Crystal record: Bi4SeS5 (Pm)

Bi4SeS5 was modelled from Sb2Te3 (R-3m) by replacing Te by Se, then replacing Sb by Bi, then replacing 83.3% of the Se by S in an ordered pattern.

How was it computed?
The geometry is from PBE+D3(BJ) (our DFT code, 420 eV cutoff) under symmetry constraints. Single-point runs followed with the hybrid PBE0 (VASP).

Computing times, on virtual CPUs of a shared Intel Xeon (Granite Rapids) server
Method | k-points | One run
PBE+D3(BJ) (our DFT code) | 6×4×3 | 1.9 min on 1 CPU
r2SCAN+D4 (our DFT code) | 6×4×3 | 95 s on 1 CPU
PBE0 (VASP) | 4×2×2 | not given
One run is the wall time to compute the 10-atom cell from scratch, at fixed geometry with those k-points, plus any analysis of its bands, orbitals and charges, which differs between methods.

Spin-orbit coupling is left out of the properties listed below, though the crystal holds Bi. The formation energy's elemental references include the S8 molecule.

Where are the atoms?
data_Bi4SeS5
_symmetry_space_group_name_H-M 'Pm'
_symmetry_Int_Tables_number 6
_cell_length_a 6.985
_cell_length_b 4.032
_cell_length_c 9.503
_cell_angle_alpha 90
_cell_angle_beta 104.11
_cell_angle_gamma 90
loop_
_atom_site_label
_atom_site_fract_x
_atom_site_fract_y
_atom_site_fract_z
Bi1 0.9007 0.5 0.2007
Bi2 0.3999 0 0.2024
Bi3 0.1035 0.5 0.8018
Bi4 0.5982 0 0.8019
S1 0.2168 0 0.6453
Se1 0.7083 0.5 0.6268
S2 0.7871 0 0.3572
S3 0.2836 0.5 0.3584
S4 0.002 0 0.0013
S5 0.4999 0.5 0.0042

What is known of its stability?
At 0 K, PBE+D3(BJ) finds no imaginary vibration at the zone centre.

What does the calculation predict?
Property | Method and value
Band gap (eV) | PBE+D3(BJ) gives 0.47, PBE0 gives 1.63
Formation energy (eV/atom) | PBE+D3(BJ) gives −0.473
Volume per atom (Å³) | PBE+D3(BJ) gives 25.96
Bulk modulus (GPa) | PBE+D3(BJ) gives 37

In PBE+D3(BJ) the gap is direct in this ordered cell; the valence edge is mainly S p and Se p; the conduction edge is mainly Bi p and S s.